Relaxed structures: AuCrS2

One point defect at a time was put into AuCrS2: Au vacancy; O interstitial. The perfect cell has 28 atoms. Its lattice was held, and the atoms relaxed.

AuCrS2 (R-3m), spin-polarized, relaxed in PBE (VASP):
{"group": "R-3m", "cell": {"a": 3.553, "c": 21.353}, "sites": [["Au", "3a", 0, 0, 0], ["Cr", "3b", 0, 0, 0.5], ["S", "6c", 0, 0, 0.1083]]}

A neutral Au vacancy in AuCrS2 (R-3m), 28-atom cell, spin-polarized, relaxed in PBE (VASP):
{"group": "R-3", "cell": {"a": 9.4, "c": 21.353}, "sites": [["Au", "18f", 0.0405, 0.8126, 0.6663], ["Cr", "3b", 0, 0, 0.5], ["Cr", "18f", 0.0477, 0.8167, 0.1653], ["S", "6c", 0, 0, 0.1053], ["S", "18f", 0.0448, 0.807, 0.5582], ["S", "18f", 0.0486, 0.8095, 0.7746]]}

A neutral O interstitial in AuCrS2 (R-3m), 28-atom cell, spin-polarized, relaxed in PBE (VASP):
29
Lattice="3.5527 4.1023 7.1178 1.7764 -5.1279 7.1178 5.3291 -1.0256 -7.1178" pbc="T T T"
S 5.262 -0.944 -4.807
S 5.363 -2.989 -2.325
S 7.079 -0.08 -2.26
S 3.46 -0.017 -2.299
Au 7.116 -5.941 0.025
Au 5.518 -3.048 -0.02
Au 7.153 -0.197 0.033
Au 3.539 0.062 -0.005
S 5.376 -3.1 2.279
S 7.166 -0.009 2.325
S 3.572 0.067 2.292
Cr 1.736 -0.98 3.414
Cr 3.528 -4.129 3.466
Cr 5.358 -1.025 3.477
Cr 7.094 2.054 3.564
Cr 7.029 -4.134 3.669
Cr 8.899 -0.951 3.656
Cr 3.562 2.032 3.746
S 3.491 -2.02 4.462
S 7.095 -2.041 4.849
S 5.384 0.951 4.809
Au 3.452 -2.004 6.636
Au 5.284 0.858 7.095
Au 7.073 -2.081 7.152
O 4.12 -2.385 8.454
S 5.27 0.987 9.377
S 7.069 -2.113 9.462
S 3.532 -2.045 9.862
S 5.374 -0.963 11.978
